Relaxed structures: Ga3Al5As8

One point defect at a time was put into Ga3Al5As8: Al vacancy (site 2 of 4); Al vacancy (site 4 of 4); As vacancy (site 6 of 6). The perfect cell has 32 atoms. Its lattice was held, and the atoms relaxed.

A neutral Al vacancy (site 2 of 4) in Ga3Al5As8 (Cm), 32-atom cell, spin-polarized, relaxed in r2SCAN (VASP):
31
Lattice="0 -8.0239 0 -4.6318 4.012 -6.5508 9.2658 4.012 -6.5524" pbc="T T T"
Al 4.635 0 -13.096
As 4.623 4.012 -10.65
As 4.623 0 -10.645
Ga 6.944 0 -9.83
Al 3.431 2.002 -9.841
Al 6.945 4.012 -9.828
Al 3.431 6.022 -9.841
As 3.482 -2.006 -7.384
As 0.008 0 -7.432
As 6.95 0 -7.354
As 3.482 2.006 -7.384
As 0.01 4.012 -7.372
As 6.949 4.012 -7.367
Ga -1.143 -1.993 -6.582
Al 2.321 0 -6.579
Ga -1.143 1.993 -6.582
Al 2.35 -4.012 -6.538
Ga 5.779 -2.015 -6.494
Al -4.622 0 -6.549
Ga 5.779 2.015 -6.494
As 2.364 -4.012 -4.089
As -1.14 -2.005 -4.097
As 2.316 0 -4.106
As -1.14 2.005 -4.097
As 5.719 -2.092 -4.045
As 5.719 2.092 -4.045
Al 1.203 -6.004 -3.28
Al 1.203 -2.02 -3.28
Ga 4.656 0 -3.3
As 1.157 -6.023 -0.822
As 1.157 -2.001 -0.822

A neutral Al vacancy (site 2 of 4) in Ga3Al5As8 (Cm), 32-atom cell, spin-polarized, relaxed in PBEsol (VASP) (doubtful):
31
Lattice="0 -8.0261 0 -4.6333 4.013 -6.5515 9.2675 4.013 -6.5521" pbc="T T T"
As 4.616 0 -10.641
As 4.613 4.013 -10.646
Al 3.41 2.002 -9.836
Al 3.41 6.024 -9.836
As 0.005 0 -7.582
As 3.468 -2.01 -7.372
As 3.468 2.01 -7.372
As 0.002 4.013 -7.361
As 6.935 4.013 -7.354
As 6.936 0 -7.349
Ga -1.126 -1.959 -6.599
Al -4.627 0 -6.552
Al 2.285 0 -6.587
Ga -1.126 1.959 -6.599
Al -4.632 -4.013 -6.55
Al 2.342 -4.013 -6.484
Ga 5.765 -2.014 -6.479
Ga 5.765 2.014 -6.479
As -1.132 -2.01 -4.109
As 2.301 0 -4.104
As -1.132 2.01 -4.109
As 2.56 -4.013 -4.022
As 5.674 -2.129 -4.018
As 5.674 2.129 -4.018
Al 1.23 -5.957 -3.302
Ga -2.323 -4.013 -3.284
Al 1.23 -2.069 -3.302
Al -2.314 0 -3.273
Ga 4.649 0 -3.295
As 1.164 -6.022 -0.83
As 1.164 -2.004 -0.83

A neutral Al vacancy (site 4 of 4) in Ga3Al5As8 (Cm), 32-atom cell, spin-polarized, relaxed in r2SCAN (VASP):
31
Lattice="0 -8.0239 0 -4.6318 4.012 -6.5508 9.2658 4.012 -6.5524" pbc="T T T"
As 4.64 0.002 -10.659
As 4.645 4.013 -10.658
As 1.152 6.021 -10.639
Al 3.486 2.01 -9.821
Al 3.477 6.016 -9.834
As 3.474 -2.005 -7.367
As 0.015 0.001 -7.376
As 6.956 0.008 -7.376
As -3.471 2.006 -7.362
As 3.465 2.008 -7.364
As 0.018 4.013 -7.38
As 6.955 4.009 -7.373
Ga -1.167 -2.008 -6.588
Ga 5.791 -2.001 -6.553
Al 2.317 -4.014 -6.498
Al 2.315 0.006 -6.501
Ga -1.129 2.01 -6.535
Ga 5.782 2.007 -6.546
As 2.25 -4.066 -4.054
As -1.163 -2.003 -4.1
As 5.787 -2.011 -4.096
As 2.258 0.041 -4.051
As -1.09 2.009 -4.079
Ga -2.285 -4.028 -3.287
Al 4.571 -4.018 -3.286
Al 1.165 -2.017 -3.276
Al -2.289 0.014 -3.282
Ga 4.58 0.004 -3.291
As 1.165 -6.02 -0.881
Al 0.022 -4.026 -0.029
Al 0.021 0.013 -0.028

A neutral Al vacancy (site 4 of 4) in Ga3Al5As8 (Cm), 32-atom cell, spin-polarized, relaxed in PBEsol (VASP) (doubtful):
31
Lattice="0 -8.0261 0 -4.6333 4.013 -6.5515 9.2675 4.013 -6.5521" pbc="T T T"
As 4.656 0.001 -10.663
As 4.656 4.013 -10.666
Al 3.485 2.009 -9.82
Al 3.475 6.018 -9.837
As 3.468 -2.004 -7.352
As -0.002 0 -7.364
As 6.963 0.004 -7.38
As -3.474 2.006 -7.355
As 3.464 2.009 -7.356
As 0.002 4.016 -7.373
As 6.961 4.013 -7.372
Ga -1.209 -2.009 -6.595
Ga 5.791 -2.001 -6.553
Al 2.305 -4.018 -6.474
Al 2.304 0.01 -6.476
Ga -1.135 2.012 -6.5
Ga 5.789 2.006 -6.55
As -1.171 -2.006 -4.099
As 5.768 -2.009 -4.093
As 5.774 2.007 -4.087
As 2.189 -4.146 -4.014
As 2.21 0.115 -4.008
As -0.942 2.017 -4.034
Ga -2.262 -4.064 -3.299
Al 4.542 -4.024 -3.283
Al 1.179 -2.018 -3.286
Ga 4.556 0.008 -3.288
Al -2.265 0.053 -3.297
As 1.176 -6.024 -1.058
Al 0.047 -7.973 -0.045
Al 0.047 -4.069 -0.049

A neutral As vacancy (site 6 of 6) in Ga3Al5As8 (Cm), 32-atom cell, spin-polarized, relaxed in r2SCAN (VASP):
31
Lattice="0 -8.0239 0 -4.6318 4.012 -6.5508 9.2658 4.012 -6.5524" pbc="T T T"
Al 4.803 0 -12.712
As 4.695 4.012 -10.684
Ga 6.575 0 -10.196
Al 3.462 2.092 -9.827
Ga -0.019 4.012 -9.808
Al 3.462 5.932 -9.827
As 6.895 0 -7.581
As 3.504 -2.011 -7.376
As 0.049 0 -7.405
As 3.504 2.011 -7.376
As -0.006 4.012 -7.352
As -3.48 -2.032 -7.308
As -3.48 2.032 -7.308
As 7.103 4.012 -7.247
Ga 5.847 -1.992 -6.591
Ga 5.847 1.992 -6.591
Al 2.311 -4.012 -6.539
Ga -1.142 -1.964 -6.543
Al 2.345 0 -6.547
Ga -1.142 1.964 -6.543
As 2.301 -4.012 -4.057
As -1.194 -2.03 -4.091
As 5.8 -1.996 -4.122
As 2.274 0 -4.088
As -1.194 2.03 -4.091
As 5.8 1.996 -4.122
Al 4.641 -4.012 -3.303
Al 1.117 -6.02 -3.234
Al 1.117 -2.004 -3.234
Al -2.238 0 -3.218
Al -0.04 -4.012 -0.079

A neutral As vacancy (site 6 of 6) in Ga3Al5As8 (Cm), 32-atom cell, spin-polarized, relaxed in PBEsol (VASP):
31
Lattice="0 -8.0261 0 -4.6333 4.013 -6.5515 9.2675 4.013 -6.5521" pbc="T T T"
Al 4.749 0 -12.619
As 4.69 4.013 -10.683
Ga 6.603 0 -10.136
Al 3.502 2.012 -9.884
Al 3.502 6.014 -9.884
Ga 0.002 4.013 -9.812
As 6.899 0 -7.565
As 3.508 -2 -7.411
As 0.033 0 -7.403
As 3.508 2 -7.411
As -0.012 4.013 -7.357
As -3.497 -2.062 -7.283
As -3.497 2.062 -7.283
As 7.097 4.013 -7.244
Ga 5.836 -1.997 -6.595
Al 2.343 0 -6.555
Ga 5.836 1.997 -6.595
Al 2.317 4.013 -6.567
Ga -1.152 -1.969 -6.544
Ga -1.152 1.969 -6.544
As 2.293 -4.013 -4.065
As -1.198 -2.032 -4.091
As 5.809 -2.002 -4.13
As 2.288 0 -4.089
As -1.198 2.032 -4.091
As 5.809 2.002 -4.13
Al 4.637 -4.013 -3.309
Al 1.117 -6.029 -3.22
Al 1.117 -1.997 -3.22
Al -2.245 0 -3.216
Al -0.025 -4.013 -0.074
